Computed properties of InGaSe2 (R-3m)

The starting structure is that of InTe (Fm-3m), with half of the In replaced by Ga and Te replaced by Se in one ordered arrangement.

How was it computed?
Structure relaxed by r2SCAN in the program VASP. Relaxed separately: PBEsol (VASP), the machine-learned potential PET-OMAD-S and WC (GPAW).

Computing times, on virtual CPUs of a shared Intel Xeon server
Method | k-points | One run
r2SCAN (VASP) | 12×12×12 | not given
r2SCAN (GPAW) | 12×12×12 | 6.4 min on 8 CPUs
PBEsol (VASP) | 12×12×12 | not given
WC (GPAW) | 12×12×12 | 2.9 min on 8 CPUs
MS2 (GPAW) | 12×12×12 | 11 min on 4 CPUs
HSE03 (VASP) | 7×7×7 | not given
PET-OMAD-S | n/a | under 1 s on 1 CPU
One run is the wall time to compute the 4-atom cell from scratch, at fixed geometry with those k-points, plus any analysis of its bands, orbitals and charges, which differs between methods.

The Fermi velocity is from interpolated bands, which at times puts it 10 to 20% too low. The density of states is a broadened average over interpolated bands, and can be 20% or more from the value at the Fermi level itself.

Where are the atoms?
The crystal is trigonal (R-3m). Its primitive cell in extended XYZ format, in Å:
4
Lattice="4.0495 0 0 -2.0247 -3.507 0 0 2.338 -6.7028" pbc="T T T"
Ga 2.025 1.169 -3.351
Se 0 0 -5.132
Se 2.025 -1.169 -1.571
In 0 0 0

What is known of its stability?
At 0 K, local-orbital vdW-DF-C09 in the program SIESTA finds no imaginary vibration at the zone centre.

What does the calculation predict?
Property | r2SCAN | PBEsol | PET-OMAD-S | WC
Formation energy (eV/atom) | −0.473 | −0.408 | −0.406 | n/a
Volume per atom (Å³) | 23.80 | 22.39 | 22.51 | 22.42
Bulk modulus (GPa) | n/a | n/a | 51 | n/a
Density of states at E_F (states/eV per atom) | 0.20 | 0.41 | n/a | 0.41
Highest phonon at Γ (cm⁻¹) | n/a | n/a | 147 | n/a
Mean Fermi velocity (10⁵ m/s) | 5.7 | 7.5 | n/a | 7.4

It has no band gap in r2SCAN, and the states at the Fermi level are mainly Se p and Ga s.

What has been measured?
A sample of this composition has been made, with a cell that fits I4/mcm (quoted by Mobarak et al., 1997).